Relaxed structures: Pb3CdSe4

The Cd and Pb atoms of Pb3CdSe4 were arranged in different patterns on the sites that they share. All patterns used one cell of 16 atoms with 8 of these sites, and the atoms and the lattice relaxed.

Pb3CdSe4 (I4/mmm), I4/mmm order, unstable to distortion according to a learned potential, relaxed in PBEsol (VASP):
{"group": "I4/mmm", "cell": {"a": 6.018, "c": 23.813}, "sites": [["Cd", "4e", 0, 0, 0.3782], ["Pb", "4c", 0, 0.5, 0], ["Pb", "4d", 0, 0.5, 0.25], ["Pb", "4e", 0, 0, 0.1268], ["Se", "2a", 0, 0, 0], ["Se", "2b", 0, 0, 0.5], ["Se", "4e", 0, 0, 0.2611], ["Se", "8g", 0, 0.5, 0.1245]]}
